Magnetic moments of VCo8Ni3Ga4 (R-3m)

The starting structure is that of ScFe3Co8Ga4 (R-3m), with Sc replaced by V, and Fe replaced by Ni.

VASP relaxed the atoms and the lattice in PBE, with PBE PAW potentials (V_pv, Co, Ni_pv, Ga_d), a 520 eV cutoff, Gaussian smearing of 0.1 eV and 8×8×8 k-points along the computed cell's own vectors. The spins are collinear and spin–orbit coupling is left out, so no moment has an orbital part. An atom's moment is the part within a sphere round it, so the atoms' moments needn't add up to the cell's. In a test, such moments on V to Ni lay typically 0.2 to 0.4 μB from measured ordered moments. In a test, a search of spin orders like the one below ended with antiparallel spins for three in four known antiferromagnets, and with parallel ones for seven in eight ferromagnets.

Computing times, on virtual CPUs of a shared Intel Xeon server
Method | k-points | Work | Runs | Total CPU time
PBE (VASP) | 8×8×8 | 1 cell of 16 atoms, relaxed | 4 | 6.9 h
A total includes any relaxation, mostly from another method's geometry, and further runs for band edges, spin states, other properties or references, whose cells and meshes can differ.

The PBE formation energy is against the pure elements, each relaxed by the same method, and has no fitted corrections. In a test on known compounds, such values lay typically 0.05 eV per atom from measured enthalpies, and over 0.18 in one case of ten. It doesn't show whether the crystal is stable against other compounds.

The crystal is trigonal (R-3m). Its 16-atom cell in POSCAR format:
VCo8Ni3Ga4
1.0
-4.033 0 0
2.0165 -3.4927 0
2.0165 1.1642 13.1669
V Co Ni Ga
1 8 3 4
Direct
0 0 0
0.3755 0.1878 0.5633
0.8753 0.9376 0.8129
0.3732 0.6866 0.0598
0.8754 0.4377 0.3131
0.1246 0.5623 0.6869
0.6268 0.3134 0.9402
0.1247 0.0624 0.1871
0.6245 0.8122 0.4367
0.5003 0.7502 0.2505
0 0.5 0.5
0.4997 0.2498 0.7495
0.7494 0.8747 0.624
0.2482 0.6241 0.8723
0.7518 0.3759 0.1277
0.2506 0.1253 0.376

Spin moments in μB, in the same order of atoms:
PBE: 0.02 1.19 1.09 0.71 1.26 1.26 0.71 1.09 1.19 0.62 0.62 0.62 −0.07 −0.04 −0.04 −0.07

Net spin moment of the 16-atom cell: PBE gives 9.87 μB
Formation energy: PBE gives −0.150 eV/atom
Volume: PBE gives 11.59 Å³ per atom

In PBE the state given has parallel spins, and no gap or one of under 0.1 eV. Its spins started with sizes of 2.5 μB on V, 2.5 μB on Co and 1.5 μB on Ni. The crystal was first relaxed from a start with parallel spins, and two other patterns of signs were then tried at that geometry. The first state is the one given. The nearest other had antiparallel spins that don't cancel, with a net moment of 6.80 μB for this cell, and lay 10 meV per atom of Co or Ni above it. An order that wasn't tried may lie lower. The relaxation kept the symmetry of the atoms and their starting spins. Any distortions of under 0.02 Å were then averaged out.